Relaxed structures: Ni2CuSe6

In Ni2CuSe6, every Se atom was replaced by S or Te. Each began in the structure of Ni2CuSe6, and the atoms and the lattice relaxed within its symmetry.

Ni2CuSe6 (C2/m), relaxed in r2SCAN+D3(BJ):
{"group": "C2/m", "cell": {"a": 11.058, "b": 3.527, "c": 8.439, "beta": 96.51}, "sites": [["Cu", "2a", 0, 0, 0], ["Ni", "4i", 0.1691, 0.5, 0.3373], ["Se", "4i", 0.0356, 0.5, 0.8117], ["Se", "4i", 0.1315, 0, 0.5125], ["Se", "4i", 0.2107, 0, 0.1653]]}

Ni2CuSe6 (C2/m), relaxed in rVV10:
{"group": "C2/m", "cell": {"a": 11.393, "b": 3.628, "c": 8.457, "beta": 95.28}, "sites": [["Cu", "2a", 0, 0, 0], ["Ni", "4i", 0.1707, 0.5, 0.3363], ["Se", "4i", 0.0321, 0.5, 0.8085], ["Se", "4i", 0.1322, 0, 0.5145], ["Se", "4i", 0.2125, 0, 0.162]]}

Ni2CuSe6 (C2/m), relaxed in r2SCAN+rVV10:
{"group": "C2/m", "cell": {"a": 11.105, "b": 3.532, "c": 8.448, "beta": 96.69}, "sites": [["Cu", "2a", 0, 0, 0], ["Ni", "4i", 0.1692, 0.5, 0.3373], ["Se", "4i", 0.035, 0.5, 0.8116], ["Se", "4i", 0.132, 0, 0.5125], ["Se", "4i", 0.2104, 0, 0.1652]]}

Ni2CuS6 (C2/m), relaxed in rVV10:
{"group": "C2/m", "cell": {"a": 9.077, "b": 3.656, "c": 9.585, "beta": 105.73}, "sites": [["Cu", "2a", 0, 0, 0], ["Ni", "4i", 0.1724, 0.5, 0.334], ["S", "4i", 0.0538, 0.5, 0.8498], ["S", "4i", 0.1052, 0, 0.4717], ["S", "4i", 0.2402, 0, 0.2062]]}

Ni2CuS6 (C2/m), relaxed in r2SCAN+rVV10:
{"group": "C2/m", "cell": {"a": 8.949, "b": 3.58, "c": 9.4, "beta": 106.47}, "sites": [["Cu", "2a", 0, 0, 0], ["Ni", "4i", 0.1717, 0.5, 0.334], ["S", "4i", 0.0565, 0.5, 0.8509], ["S", "4i", 0.1038, 0, 0.4709], ["S", "4i", 0.2393, 0, 0.2065]]}

Ni2CuTe6 (C2/m), relaxed in rVV10:
{"group": "C2/m", "cell": {"a": 12.662, "b": 3.952, "c": 8.761, "beta": 94.79}, "sites": [["Cu", "2a", 0, 0, 0], ["Ni", "4i", 0.1686, 0.5, 0.3346], ["Te", "4i", 0.0272, 0.5, 0.7931], ["Te", "4i", 0.1399, 0, 0.5276], ["Te", "4i", 0.2008, 0, 0.1462]]}

Ni2CuTe6 (C2/m), relaxed in r2SCAN+rVV10:
{"group": "C2/m", "cell": {"a": 12.361, "b": 3.867, "c": 8.597, "beta": 94.82}, "sites": [["Cu", "2a", 0, 0, 0], ["Ni", "4i", 0.1682, 0.5, 0.335], ["Te", "4i", 0.0287, 0.5, 0.7935], ["Te", "4i", 0.1394, 0, 0.5279], ["Te", "4i", 0.2003, 0, 0.1467]]}

Ni2CuS6 (C2/m), held on the lattice of Ni2CuSe6, relaxed in r2SCAN+D3(BJ) (doubtful):
{"group": "C2/m", "cell": {"a": 11.075, "b": 3.531, "c": 8.388, "beta": 96.26}, "sites": [["Cu", "2a", 0, 0, 0], ["Ni", "4i", 0.185, 0.5, 0.3361], ["S", "4i", 0.0033, 0.5, 0.8227], ["S", "4i", 0.138, 0, 0.4918], ["S", "4i", 0.2379, 0, 0.1871]]}

Ni2CuS6 (C2/m), held on the lattice of Ni2CuSe6, relaxed in rVV10:
{"group": "C2/m", "cell": {"a": 11.393, "b": 3.627, "c": 8.458, "beta": 95.28}, "sites": [["Cu", "2a", 0, 0, 0], ["Ni", "4i", 0.1888, 0.5, 0.3347], ["S", "4i", 0.0028, 0.5, 0.177], ["S", "4i", 0.1385, 0, 0.489], ["S", "4i", 0.2441, 0, 0.1878]]}

Ni2CuS6 (C2/m), held on the lattice of Ni2CuSe6, relaxed in r2SCAN+rVV10:
{"group": "C2/m", "cell": {"a": 11.12, "b": 3.535, "c": 8.414, "beta": 96.55}, "sites": [["Cu", "2a", 0, 0, 0], ["Ni", "4i", 0.1851, 0.5, 0.3361], ["S", "4i", 0.0025, 0.5, 0.8229], ["S", "4i", 0.1384, 0, 0.4913], ["S", "4i", 0.2379, 0, 0.1877]]}
